Crystal record: PdAgCu3 (C2/c)

PdAgCu3 was derived from PdAuCu3 (C2/c) by replacing Au by Ag.

Method
Structure relaxed by r2SCAN in our DFT code. Also run on that structure: the hybrid HSE12 (our DFT code). Relaxed separately: PBEsol (our DFT code) and the machine-learned potential MACE-MPA-0.

Computing times, on virtual CPUs of a shared AMD EPYC server
Method | k-points | One run
r2SCAN (our DFT code) | 8×8×8 | 2.1 min on 2 CPUs
r2SCAN (VASP) | 8×8×8 | not given
PBEsol (our DFT code) | 8×8×8 | 2.3 min on 1 CPU
r2SCAN+rVV10 (our DFT code) | 8×8×8 | 80 s on 2 CPUs
HSE06 (our DFT code) | 8×8×8 | 96 s on 16 CPUs
HSE12 (our DFT code) | 8×8×8 | 2.6 min on 16 CPUs
MACE-MPA-0 | n/a | under 1 s on 1 CPU
One run is the wall time to compute the 10-atom cell from scratch, at fixed geometry with those k-points, plus any analysis of its bands, orbitals and charges, which differs between methods.

HSE12 tends to make a metal's bands too wide and its moments too large, so a GGA is often nearer to measurement. HSE12 is a refit of the screened hybrid HSE06, with more exact exchange. The density of states is a broadened average over interpolated bands, and can be 20% or more from the value at the Fermi level itself.

Structure
data_PdAgCu3
_symmetry_space_group_name_H-M 'C2/c'
_symmetry_Int_Tables_number 15
_cell_length_a 4.458
_cell_length_b 13.772
_cell_length_c 4.461
_cell_angle_alpha 90
_cell_angle_beta 103.19
_cell_angle_gamma 90
loop_
_atom_site_label
_atom_site_fract_x
_atom_site_fract_y
_atom_site_fract_z
Cu1 0 0.4545 0.25
Cu2 0 0.2499 0.25
Cu3 0 0.0438 0.25
Pd1 0 0.1467 0.75
Ag1 0 0.6482 0.25

Stability
At 0 K, PBEsol finds no imaginary vibration at the zone centre.

Properties
Formation energy (eV/atom): r2SCAN gives −0.016, PBEsol gives −0.016, MACE-MPA-0 gives −0.023
Volume per atom (Å³): r2SCAN gives 13.33, PBEsol gives 13.08, MACE-MPA-0 gives 13.95
Bulk modulus (GPa): MACE-MPA-0 gives 125
Density of states at E_F (states/eV per atom): r2SCAN gives 0.29, PBEsol gives 0.31, HSE12 gives 0.21
Highest phonon at Γ (cm⁻¹): PBEsol gives 244, MACE-MPA-0 gives 218

It has no band gap in r2SCAN. It has none in HSE06 or HSE12 either.